Monoclinic PbSn5Se2S4 from first principles

PbSn5Se2S4 was modelled from PbSn5Te6 (C2/m) by replacing Te by Se, then replacing 66.7% of the Se by S in an ordered pattern.

VASP relaxed the cell in PBEsol, with PBE PAW potentials (S, Se, Sn_d, Pb_d), a 450 eV cutoff, Gaussian smearing of 0.02 eV. A copy was also relaxed with the machine-learned potential PET-MAD-S 1.6 and r2SCAN (VASP).

Computing times, on virtual CPUs of a shared Intel Xeon server
Method | k-points | One run
PBEsol (VASP) | 4×4×4 | 3.3 min on 2 CPUs
r2SCAN (VASP) | 4×4×4 | 2.4 min on 6 CPUs
mBEEF (VASP) | 4×4×4 | 3.2 min on 6 CPUs
PBE0-1/3 (VASP) | 2×2×2 | 2.9 min on 12 CPUs
HSE06 (VASP) | 2×2×2 | 2.3 min on 12 CPUs
PET-MAD-S 1.6 | n/a | under 1 s on 1 CPU
One run is the wall time to compute the 12-atom cell from scratch, at fixed geometry with those k-points, plus any analysis of its bands, orbitals and charges, which differs between methods.

The formation energy's elemental references include the S8 molecule.

The crystal is monoclinic (C2). Its primitive cell in extended XYZ format, in Å:
12
Lattice="3.5765 -6.1865 -0.0022 3.5765 6.1865 -0.0022 -2.3898 0 6.7415" pbc="T T T"
Sn 2.382 -0.093 3.369
Sn 3.577 -1.992 -0.002
Sn 3.577 2.049 -0.002
Sn 2.382 -4.141 3.369
Sn 2.382 4.214 3.369
S 0.04 0.035 5.051
S 4.723 0.035 1.686
S 3.547 -2.112 5.019
S 1.216 -2.112 1.718
Se 1.208 2.101 1.704
Se 3.556 2.101 5.033
Pb 3.577 6.101 -0.002

Sn has 4 S at 2.86 to 2.93 and 2 Se at 2.92 to 2.99 Å; Pb has 4 S at 2.92 to 2.96 and 2 Se at 3.02 Å.

At 0 K, PET-MAD-S 1.6 finds it unstable, with imaginary vibration at the zone centre (down to 114i cm⁻¹).

Formation energy (eV/atom): PBEsol gives −0.465, PET-MAD-S 1.6 gives −0.463, r2SCAN gives −0.443
Volume per atom (Å³): PBEsol gives 24.86, PET-MAD-S 1.6 gives 26.37, r2SCAN gives 26.21

It has no band gap in PBEsol.